Relaxed structures: CaBi2

The outermost plane of Ca on both faces of a (001) film of CaBi2 was replaced by Sr, Ba or La. The film has 12 atoms in its cell. They relaxed, at the in-plane lattice that an earlier step gave it.

A (001) film of CaBi2, about 9 Å thick, relaxed in PBEsol (GPAW):
12
Lattice="8.7092 -0.0001 0 -1.2786 4.5427 0 0 0 19.7902" pbc="T T F"
Ca 1.561 0.439 6.477
Bi 7.449 2.097 6.46
Bi 3.468 3.427 6.645
Bi 3.977 1.119 8.644
Ca 5.904 4.113 8.594
Bi 0.491 2.589 8.861
Bi 6.94 1.953 10.929
Bi 3.454 3.423 11.146
Ca 1.526 0.43 11.196
Bi 3.962 1.115 13.145
Bi -0.018 2.446 13.33
Ca 5.87 4.103 13.313

A (001) film of CaBi2, about 9 Å thick, relaxed in LDA (CP2K):
12
Lattice="8.7092 -0.0001 0 -1.2786 4.5427 0 0 0 19.7902" pbc="T T F"
Ca 1.547 0.436 6.54
Bi 7.486 2.107 6.526
Bi 3.459 3.425 6.668
Bi 3.971 1.118 8.636
Ca 5.884 4.107 8.591
Bi 0.496 2.591 8.91
Bi 6.935 1.952 10.881
Ca 1.547 0.435 11.2
Bi 3.459 3.425 11.154
Bi 3.971 1.118 13.122
Bi -0.056 2.436 13.264
Ca 5.883 4.107 13.251

A (001) film of CaBi2, about 9 Å thick, with Sr for the outermost Ca, relaxed in PBEsol (GPAW):
12
Lattice="8.7092 -0.0001 0 -1.2786 4.5427 0 0 0 19.871" pbc="T T F"
Sr 1.578 0.444 6.3
Bi 7.31 2.058 6.519
Bi 3.545 3.449 6.703
Bi 3.974 1.118 8.705
Ca 5.905 4.113 8.704
Bi 0.458 2.58 8.846
Bi 6.973 1.963 11.025
Ca 1.526 0.429 11.167
Bi 3.457 3.424 11.166
Bi 3.886 1.094 13.168
Bi 0.12 2.485 13.352
Sr 5.853 4.099 13.571

A (001) film of CaBi2, about 9 Å thick, with Ba for the outermost Ca, relaxed in PBEsol (GPAW):
12
Lattice="8.7092 -0.0001 0 -1.2786 4.5427 0 0 0 19.871" pbc="T T F"
Ba 1.585 0.446 6.095
Bi 7.191 2.024 6.551
Bi 3.602 3.465 6.729
Bi 3.965 1.116 8.719
Bi 0.437 2.574 8.786
Ca 5.906 4.114 8.779
Ca 1.525 0.429 11.092
Bi 6.994 1.968 11.085
Bi 3.466 3.427 11.152
Bi 3.829 1.078 13.142
Bi 0.239 2.519 13.32
Ba 5.846 4.097 13.776

A (001) film of CaBi2, about 9 Å thick, with La for the outermost Ca, relaxed in PBEsol (GPAW):
12
Lattice="8.7092 -0.0001 0 -1.2786 4.5427 0 0 0 19.871" pbc="T T F"
Bi 7.431 2.092 6.481
La 1.584 0.446 6.681
Bi 3.485 3.432 6.68
Bi 4.053 1.141 8.704
Ca 5.872 4.104 8.677
Bi 0.505 2.594 8.893
Bi 6.925 1.949 10.978
Ca 1.559 0.439 11.194
Bi 3.377 3.402 11.167
Bi 3.945 1.11 13.191
La 5.847 4.097 13.19
Bi -0.001 2.451 13.39

A (001) film of CaBi2, about 9 Å thick, with La for the outermost Ca, relaxed in LDA (CP2K):
12
Lattice="8.7092 -0.0001 0 -1.2786 4.5427 0 0 0 19.871" pbc="T T F"
Bi 7.441 2.094 6.539
La 1.571 0.442 6.74
Bi 3.49 3.433 6.699
Bi 4.055 1.141 8.704
Ca 5.845 4.096 8.681
Bi 0.502 2.593 8.937
Bi 6.928 1.95 10.934
Ca 1.586 0.446 11.19
Bi 3.375 3.401 11.167
La 5.86 4.101 13.131
Bi 3.941 1.109 13.172
Bi -0.01 2.448 13.332
